Relaxed structures: Ba5Ge3

One point defect at a time was put into Ba5Ge3: Ge vacancy (next to 1 Ge); Ge interstitial. The perfect cell has 32 atoms. Its lattice was held, and the atoms relaxed.

Ba5Ge3 (P4/ncc), relaxed in PBEsol (GPAW):
{"group": "P4/ncc", "origin": 2, "cell": {"a": 8.434, "c": 16.417}, "sites": [["Ba", "4c", 0.25, 0.25, 0.2837], ["Ba", "16g", 0.0528, 0.5839, 0.3916], ["Ge", "4c", 0.25, 0.25, 0.4903], ["Ge", "8f", 0.142, 0.642, 0.75]]}

A neutral Ge vacancy (next to 1 Ge) in Ba5Ge3 (P4/ncc), 32-atom cell, relaxed in PBEsol (GPAW):
{"group": "C2", "cell": {"a": 11.928, "b": 11.928, "c": 16.417, "beta": 90.0}, "sites": [["Ba", "4c", 0.008, 0.1777, 0.3559], ["Ba", "4c", 0.0154, 0.6796, 0.1421], ["Ba", "4c", 0.0161, 0.8247, 0.6443], ["Ba", "4c", 0.0165, 0.3185, 0.8587], ["Ba", "4c", 0.1795, 0.9823, 0.1413], ["Ba", "4c", 0.1806, 0.0148, 0.8589], ["Ba", "4c", 0.1815, 0.4891, 0.3573], ["Ba", "4c", 0.1861, 0.5163, 0.6453], ["Ba", "4c", 0.2301, 0.7445, 0.4734], ["Ba", "4c", 0.2494, 0.2486, 0.0367], ["Ge", "2a", 0, 0.107, 0], ["Ge", "2a", 0, 0.8897, 0], ["Ge", "2b", 0, 0.6018, 0.5], ["Ge", "4c", 0.1084, 0.4998, 0], ["Ge", "4c", 0.1087, 0.0075, 0.4992], ["Ge", "4c", 0.2457, 0.2516, 0.2433], ["Ge", "4c", 0.2485, 0.7497, 0.2656]]}

A neutral Ge interstitial in Ba5Ge3 (P4/ncc), 32-atom cell, relaxed in PBEsol (GPAW):
33
Lattice="8.4345 0 0 0 8.4345 0 0 0 16.4167" pbc="T T T"
Ba 1.505 1.717 1.684
Ba 5.777 2.867 1.679
Ba 2.683 5.805 1.69
Ba 6.978 7.012 1.666
Ba 4.17 0.178 3.592
Ge 7.547 1.133 3.939
Ba 0.002 4.443 4.036
Ge 5.122 5.295 3.979
Ge 0.915 7.755 3.999
Ge 3.377 3.441 4.066
Ba 6.669 7.37 6.207
Ba 2.781 6.012 6.287
Ba 1.578 1.665 6.434
Ba 5.803 2.825 6.443
Ge 8.307 5.048 7.355
Ge 4.131 8.431 8.208
Ge 8.346 3.403 9.045
Ba 5.804 5.613 9.961
Ba 1.574 6.761 9.976
Ba 2.796 2.412 10.131
Ba 6.69 1.075 10.193
Ge 3.385 4.991 12.346
Ge 0.921 0.68 12.412
Ge 5.133 3.139 12.429
Ba 0.011 3.992 12.369
Ge 7.551 7.302 12.466
Ba 4.179 8.252 12.81
Ba 6.983 1.423 14.741
Ba 2.688 2.627 14.717
Ba 5.783 5.567 14.729
Ba 1.51 6.716 14.72
Ge 4.233 0 16.412
Ge 0.018 4.218 16.413
